Crystal record: In3GaAl2P6 (C222)

In3GaAl2P6 was built from In3GaAl2Sb6 (C222; itself made from InAlSb2 by substitution) by replacing Sb by P.

Structure relaxed by r2SCAN in the program VASP. Also run on that structure: G0W0@HSE06 (VASP). Relaxed separately: PBEsol (VASP) and the machine-learned potential SevenNet-l3i5.

Computing times, on virtual CPUs of a shared Intel Xeon server
Method | k-points | One run
r2SCAN (VASP) | 5×5×5 | 3.1 min on 6 CPUs
PBEsol (VASP) | 5×5×5 | 2.8 min on 2 CPUs
MS0 (VASP) | 5×5×5 | 5.9 min on 2 CPUs
HSE06 (VASP) | 3×3×3 | 5.9 min on 16 CPUs
G0W0@HSE06 (VASP) | 2×2×2 | 35 min on 16 CPUs
evGW@r2SCAN (VASP) | 2×2×2 | 12 min on 16 CPUs
SevenNet-l3i5 | n/a | under 1 s on 1 CPU
One run is the wall time to compute the 12-atom cell from scratch, at fixed geometry with those k-points, plus any analysis of its bands, orbitals and charges, which differs between methods.

The G0W0@HSE06 gap is rough, as its basis and k-mesh aren't fully converged. The formation energy's elemental references include orthorhombic P.

The crystal is orthorhombic, C222 (No. 21), with a = 5.669 Å, b = 17.009 Å, c = 5.700 Å. Its sites are Al 4g (0, 0.3334, 0); Ga 2a (0, 0, 0); In 4h (0, 0.1666, 1/2), 2c (0, 1/2, 1/2); P 8l (0.250, 0.5834, 0.228), 4k (1/4, 1/4, 0.228). Al has 4 P at 2.39 Å; In has 4 P at 2.53 to 2.54 Å; Ga has 4 P at 2.39 Å.

Property | Method and value
Band gap (eV) | r2SCAN gives 1.91, G0W0@HSE06 gives 2.21, PBEsol gives 1.41
Formation energy (eV/atom) | r2SCAN gives −0.502, PBEsol gives −0.345, SevenNet-l3i5 gives −0.398
Volume per atom (Å³) | r2SCAN gives 22.90, PBEsol gives 22.71, SevenNet-l3i5 gives 23.57
Bulk modulus (GPa) | SevenNet-l3i5 gives 65
Harmonic-mean electron mass (m_e) | PBEsol gives 0.143
Harmonic-mean hole mass (m_e) | r2SCAN gives 0.26, PBEsol gives 0.22

In r2SCAN the gap is direct; the valence edge is mainly P p; the conduction edge is mainly P s and Ga s. evGW@r2SCAN tends to overestimate gaps. The self-consistent evGW@r2SCAN in the program VASP gives a band gap of 2.18 eV.

At 0 K, SevenNet-l3i5 finds no imaginary vibration in a supercell of 24 atoms.